Tetragonal CdAlGaTe4 from first principles

CdAlGaTe4 was modelled from CdAl2Te4 (I-4) by replacing 50% of the Al by Ga in an ordered pattern.

The geometry is from PBEsol (GPAW, 550 eV cutoff) under symmetry constraints. Single-point runs followed with the hybrid PBEsol0 (PySCF). Values from the machine-learned potential PET-OMAD-S and MS2 (GPAW) follow a separate relaxation.

Computing times, on virtual CPUs of a shared server
Method | k-points | One run
PBEsol (GPAW) | 5×5×5 | 87 s on 2 CPUs
MS2 (GPAW) | 5×5×5 | 3.5 min on 2 CPUs
PBEsol0 (PySCF) | 3×3×3 | not given
PET-OMAD-S | n/a | under 1 s on 1 CPU
One run is the wall time to compute the 7-atom cell from scratch, at fixed geometry with those k-points, plus any analysis of its bands, orbitals and charges, which differs between methods.

The PBEsol0 k-mesh misses a band edge, which was reached by a step of 0.16 eV along the PBEsol bands. Spin-orbit coupling is left out of the properties listed below, though the crystal holds Te.

The crystal is tetragonal (I-4). Its primitive cell in POSCAR format:
CdAlGaTe4
1.0
-3.0502 3.0502 5.923
3.0502 -3.0502 5.923
3.0502 3.0502 -5.923
Ga Al Cd Te
1 1 1 4
Direct
0.25 0.75 0.5
0.5 0.5 0
0 0 0
0.4168 0.892 0.0312
0.108 0.1392 0.5248
0.6144 0.5832 0.4752
0.8608 0.3856 0.9688

Al has 4 Te at 2.63 Å; Cd has 4 Te at 2.80 Å; Ga has 4 Te at 2.65 Å.

Property | PBEsol | PBEsol0 | PET-OMAD-S | MS2
Band gap (eV) | 1.31 | 2.54 | n/a | 1.74
Formation energy (eV/atom) | −0.365 | n/a | −0.360 | −0.422
Volume per atom (Å³) | 31.49 | n/a | 31.54 | 32.22
Bulk modulus (GPa) | 30 | n/a | 29 | n/a
Harmonic-mean electron mass (m_e) | n/a | n/a | n/a | 0.529
Harmonic-mean hole mass (m_e) | 0.25 | n/a | n/a | 0.32

In PBEsol the gap is indirect; the valence edge is mainly Te p; the conduction edge is mainly Ga s and Te p.

At 0 K, PBEsol finds no imaginary vibration at the zone centre.